Crystal record: Mg6CuAg (I4/mmm)

Mg6CuAg was derived from Mg6RhAg (I4/mmm) by replacing Rh by Cu.

r2SCAN: meta-GGA DFT (our DFT code), gave the structure
HSE06: hybrid DFT (our DFT code), relaxed for itself
PBEsol: plane-wave DFT (our DFT code), relaxed for itself
HISS+SOC: hybrid DFT (our DFT code), relaxed for itself

Computing times, on virtual CPUs of a shared AMD EPYC server
Method | k-points | One run
r2SCAN (our DFT code) | 8×8×8 | 42 s on 1 CPU
r2SCAN (VASP) | 8×8×8 | not given
PBEsol (our DFT code) | 8×8×8 | 36 s on 1 CPU
MN12-L (VASP) | 8×8×8 | not given
r2SCAN+rVV10 (VASP) | 8×8×8 | not given
HISS+SOC (our DFT code) | 7×7×7 | 2.2 min on 16 CPUs
HSE06 (our DFT code) | 7×7×7 | 32 s on 8 CPUs
One run is the wall time to compute the 8-atom cell from scratch, at fixed geometry with those k-points, plus any analysis of its bands, orbitals and charges, which differs between methods.

HSE06 tends to make a metal's bands too wide and its moments too large, so a GGA is often nearer to measurement. HISS+SOC tends to make a metal's bands too wide and its moments too large, so a GGA is often nearer to measurement. HISS is a doubly range-separated hybrid on PBE, with exact exchange only at middle range. The density of states is a broadened average over interpolated bands, and can be 20% or more from the value at the Fermi level itself.

data_Mg6CuAg
_symmetry_space_group_name_H-M 'I4/mmm'
_symmetry_Int_Tables_number 139
_cell_length_a 4.654
_cell_length_b 4.654
_cell_length_c 14.387
_cell_angle_alpha 90
_cell_angle_beta 90
_cell_angle_gamma 90
loop_
_atom_site_label
_atom_site_fract_x
_atom_site_fract_y
_atom_site_fract_z
Mg1 0 0 0.2492
Mg2 0 0.5 0.1063
Cu1 0 0 0
Ag1 0 0 0.5

Property | Method and value
Formation energy (eV/atom) | r2SCAN gives −0.053, HSE06 gives −0.069, PBEsol gives −0.060
Volume per atom (Å³) | r2SCAN gives 19.48, HSE06 gives 19.89, PBEsol gives 19.34, HISS+SOC gives 19.93
Bulk modulus (GPa) | PBEsol gives 48
Density of states at E_F (states/eV per atom) | r2SCAN gives 0.30, HSE06 gives 0.29, PBEsol gives 0.32, HISS+SOC gives 0.27
Highest phonon at Γ (cm⁻¹) | HSE06 gives 247, PBEsol gives 253

It has no band gap in r2SCAN. It has none in HISS+SOC or HSE06 either.

At 0 K, PBEsol finds no imaginary vibration at the zone centre.